Relaxed structures: AuSn4

In AuSn4, every Au atom was replaced by Co or Ag. Each began in the structure of AuSn4, and the atoms and the lattice relaxed within its symmetry.

AuSn4 (Ccce), relaxed in BEEF-vdW (VASP):
{"group": "Ccce", "origin": 2, "cell": {"a": 6.707, "b": 12.015, "c": 6.788}, "sites": [["Au", "4b", 0, 0.25, 0.75], ["Sn", "16i", 0.1615, 0.121, 0.0834]]}

AuSn4 (Ccce), relaxed in WC (SIESTA):
{"group": "Ccce", "origin": 2, "cell": {"a": 6.556, "b": 11.761, "c": 6.606}, "sites": [["Au", "4b", 0, 0.25, 0.75], ["Sn", "16i", 0.1615, 0.1195, 0.0836]]}

AgSn4 (Ccce), unstable to distortion according to a learned potential, relaxed in BEEF-vdW (VASP):
{"group": "Ccce", "origin": 2, "cell": {"a": 6.797, "b": 11.702, "c": 6.914}, "sites": [["Ag", "4b", 0, 0.25, 0.75], ["Sn", "16i", 0.1566, 0.1218, 0.0845]]}

AgSn4 (Ccce), unstable to distortion according to a learned potential, relaxed in WC (SIESTA):
{"group": "Ccce", "origin": 2, "cell": {"a": 6.55, "b": 11.783, "c": 6.629}, "sites": [["Ag", "4b", 0, 0.25, 0.75], ["Sn", "16i", 0.1615, 0.1188, 0.0815]]}
